Relaxed structures: Cr3Cu

In Cr3Cu, every Cu atom was replaced by Ni, Zn or Au. Each began in the structure of Cr3Cu, and the atoms and the lattice relaxed within its symmetry.

Cr3Cu (Cmmm), relaxed in HSE06:
{"group": "Cmmm", "cell": {"a": 2.844, "b": 3.902, "c": 8.152}, "sites": [["Cr", "2a", 0, 0, 0], ["Cr", "4l", 0, 0.5, 0.2413], ["Cu", "2d", 0, 0, 0.5]]}

Cr3Ni (Cmmm), relaxed in PBEsol:
{"group": "Cmmm", "cell": {"a": 2.897, "b": 3.832, "c": 7.881}, "sites": [["Cr", "2a", 0, 0, 0], ["Cr", "4l", 0, 0.5, 0.2536], ["Ni", "2d", 0, 0, 0.5]]}

Cr3Ni (Cmmm), relaxed in HSE06:
{"group": "Cmmm", "cell": {"a": 2.887, "b": 3.847, "c": 7.855}, "sites": [["Cr", "2a", 0, 0, 0], ["Cr", "4l", 0, 0.5, 0.2528], ["Ni", "2d", 0, 0, 0.5]]}

Cr3Zn (Cmmm), relaxed in PBEsol:
{"group": "Cmmm", "cell": {"a": 2.874, "b": 3.962, "c": 8.199}, "sites": [["Cr", "2a", 0, 0, 0], ["Cr", "4l", 0, 0.5, 0.2376], ["Zn", "2d", 0, 0, 0.5]]}

Cr3Zn (Cmmm), relaxed in HSE06:
{"group": "Cmmm", "cell": {"a": 2.883, "b": 3.96, "c": 8.225}, "sites": [["Cr", "2a", 0, 0, 0], ["Cr", "4l", 0, 0.5, 0.237], ["Zn", "2d", 0, 0, 0.5]]}

Cr3Au (Cmmm), not the ground state, unstable to distortion according to a learned potential, relaxed in PBEsol (doubtful):
{"group": "Cmmm", "cell": {"a": 2.965, "b": 4.2, "c": 8.245}, "sites": [["Au", "2d", 0, 0, 0.5], ["Cr", "2a", 0, 0, 0], ["Cr", "4l", 0, 0.5, 0.2237]]}

Cr3Au (Cmmm), not the ground state, unstable to distortion according to a learned potential, relaxed in HSE06 (doubtful):
{"group": "Cmmm", "cell": {"a": 2.958, "b": 4.201, "c": 8.283}, "sites": [["Au", "2d", 0, 0, 0.5], ["Cr", "2a", 0, 0, 0], ["Cr", "4l", 0, 0.5, 0.2246]]}

Cr3Zn (Cmmm), held on the lattice of Cr3Cu, relaxed in r2SCAN:
{"group": "Cmmm", "cell": {"a": 2.871, "b": 3.895, "c": 8.145}, "sites": [["Cr", "2a", 0, 0, 0], ["Cr", "4l", 0, 0.5, 0.2403], ["Zn", "2d", 0, 0, 0.5]]}

Cr3Zn (Cmmm), held on the lattice of Cr3Cu, relaxed in PBEsol:
{"group": "Cmmm", "cell": {"a": 2.857, "b": 3.87, "c": 8.122}, "sites": [["Cr", "2a", 0, 0, 0], ["Cr", "4l", 0, 0.5, 0.2399], ["Zn", "2d", 0, 0, 0.5]]}

Cr3Zn (Cmmm), held on the lattice of Cr3Cu, relaxed in HSE06:
{"group": "Cmmm", "cell": {"a": 2.844, "b": 3.902, "c": 8.15}, "sites": [["Cr", "2a", 0, 0, 0], ["Cr", "4l", 0, 0.5, 0.2382], ["Zn", "2d", 0, 0, 0.5]]}
